Crystal record: Ba2Pt3 (R-3m)

Ba2Pt3 was derived from Ba2Au3 (R-3m) by replacing Au by Pt.

How was it computed?
We optimised the atoms and lattice with plane-wave r2SCAN, keeping the symmetry. For comparison we relaxed it with the hybrid HSE06, PBEsol and r2SCAN+SOC.

Computing times, on virtual CPUs of a shared AMD EPYC server
Method | k-points | One run
r2SCAN | 9×9×9 | 90 s on 1 CPU
PBEsol | 9×9×9 | 49 s on 1 CPU
r2SCAN+SOC | 9×9×9 | 80 s on 2 CPUs
HSE06 | 7×7×7 | 55 s on 6 CPUs
One run is the wall time to compute the 5-atom cell from scratch, at fixed geometry with those k-points, plus any analysis of its bands, orbitals and charges, which differs between methods.

HSE06 tends to make a metal's bands too wide and its moments too large, so a GGA is often nearer to measurement. The density of states is a broadened average over interpolated bands, and can be 20% or more from the value at the Fermi level itself.

Where are the atoms?
The crystal is trigonal (R-3m). Its primitive cell in fractional coordinates:
a, b, c = 4.432, 4.432, 8.732 Å; α, β, γ = 104.7°, 90°, 120°
Ba 0.591 0.1819 0.7729
Ba 0.409 0.8181 0.2271
Pt 0 0 0
Pt 0.8332 0.6663 0.4994
Pt 0.1668 0.3337 0.5006

What does the calculation predict?
Property | r2SCAN | HSE06 | PBEsol | r2SCAN+SOC
Formation energy (eV/atom) | −0.810 | −0.774 | −0.609 | −0.738
Volume per atom (Å³) | 28.40 | 28.45 | 27.29 | 28.39
Bulk modulus (GPa) | n/a | 62 | 68 | n/a
Density of states at E_F (states/eV per atom) | 0.41 | 0.19 | 0.37 | 0.36
Shear modulus (GPa) | n/a | 27 | 27 | n/a
Debye temperature from elasticity (K) | n/a | 178 | 178 | n/a
Highest phonon at Γ (cm⁻¹) | n/a | 192 | 199 | n/a

It has no band gap in r2SCAN, and the states at the Fermi level are mainly Pt d. It has none in HSE06 either. The machine-learned potential MACE-MPA-0 disagrees on the highest TO phonon at Γ, giving 138 cm⁻¹.

What is known of its stability?
At 0 K, PBEsol finds no imaginary vibration at the zone centre.